Relaxed structures: NaLi2Sb

In NaLi2Sb, every Sb atom was replaced by P, As or Bi. Each began in the structure of NaLi2Sb, and the atoms and the lattice relaxed within its symmetry.

NaLi2P (Fm-3m), relaxed in LDA (GPAW):
{"group": "Fm-3m", "cell": {"a": 6.123}, "sites": [["Li", "8c", 0.25, 0.25, 0.25], ["Na", "4b", 0, 0, 0.5], ["P", "4a", 0, 0, 0]]}

NaLi2P (Fm-3m), relaxed in r2SCAN (GPAW):
{"group": "Fm-3m", "cell": {"a": 6.243}, "sites": [["Li", "8c", 0.25, 0.25, 0.25], ["Na", "4b", 0, 0, 0.5], ["P", "4a", 0, 0, 0]]}

NaLi2As (Fm-3m), relaxed in PBEsol (VASP):
{"group": "Fm-3m", "cell": {"a": 6.382}, "sites": [["As", "4a", 0, 0, 0], ["Li", "8c", 0.25, 0.25, 0.25], ["Na", "4b", 0, 0, 0.5]]}

NaLi2As (Fm-3m), relaxed in LDA (GPAW):
{"group": "Fm-3m", "cell": {"a": 6.287}, "sites": [["As", "4a", 0, 0, 0], ["Li", "8c", 0.25, 0.25, 0.25], ["Na", "4b", 0, 0, 0.5]]}

NaLi2As (Fm-3m), relaxed in r2SCAN (GPAW):
{"group": "Fm-3m", "cell": {"a": 6.413}, "sites": [["As", "4a", 0, 0, 0], ["Li", "8c", 0.25, 0.25, 0.25], ["Na", "4b", 0, 0, 0.5]]}

NaLi2Bi (Fm-3m), relaxed in PBEsol (VASP):
{"group": "Fm-3m", "cell": {"a": 6.922}, "sites": [["Bi", "4a", 0, 0, 0], ["Li", "8c", 0.25, 0.25, 0.25], ["Na", "4b", 0, 0, 0.5]]}

NaLi2Bi (Fm-3m), relaxed in r2SCAN (GPAW):
{"group": "Fm-3m", "cell": {"a": 6.975}, "sites": [["Bi", "4a", 0, 0, 0], ["Li", "8c", 0.25, 0.25, 0.25], ["Na", "4b", 0, 0, 0.5]]}

NaLi2Bi (Fm-3m), held on the lattice of NaLi2Sb, relaxed in PBEsol (VASP):
{"group": "Fm-3m", "cell": {"a": 6.774}, "sites": [["Bi", "4a", 0, 0, 0], ["Li", "8c", 0.25, 0.25, 0.25], ["Na", "4b", 0, 0, 0.5]]}

NaLi2Bi (Fm-3m), held on the lattice of NaLi2Sb, relaxed in LDA (GPAW):
{"group": "Fm-3m", "cell": {"a": 6.658}, "sites": [["Bi", "4a", 0, 0, 0], ["Li", "8c", 0.25, 0.25, 0.25], ["Na", "4b", 0, 0, 0.5]]}

NaLi2Bi (Fm-3m), held on the lattice of NaLi2Sb, relaxed in r2SCAN (GPAW):
{"group": "Fm-3m", "cell": {"a": 6.824}, "sites": [["Bi", "4a", 0, 0, 0], ["Li", "8c", 0.25, 0.25, 0.25], ["Na", "4b", 0, 0, 0.5]]}
